Relaxed structures: Sr2MnO4

In Sr2MnO4, every Mn atom was replaced by Mo or Sn. Each began in the structure of Sr2MnO4, and the atoms and the lattice relaxed within its symmetry.

Sr2MoO4 (I4/mmm), held on the lattice of Sr2MnO4, relaxed in PBEsol (VASP):
{"group": "I4/mmm", "cell": {"a": 3.756, "c": 12.451}, "sites": [["Mo", "2a", 0, 0, 0], ["O", "4c", 0, 0.5, 0], ["O", "4e", 0, 0, 0.1655], ["Sr", "4e", 0, 0, 0.3514]]}
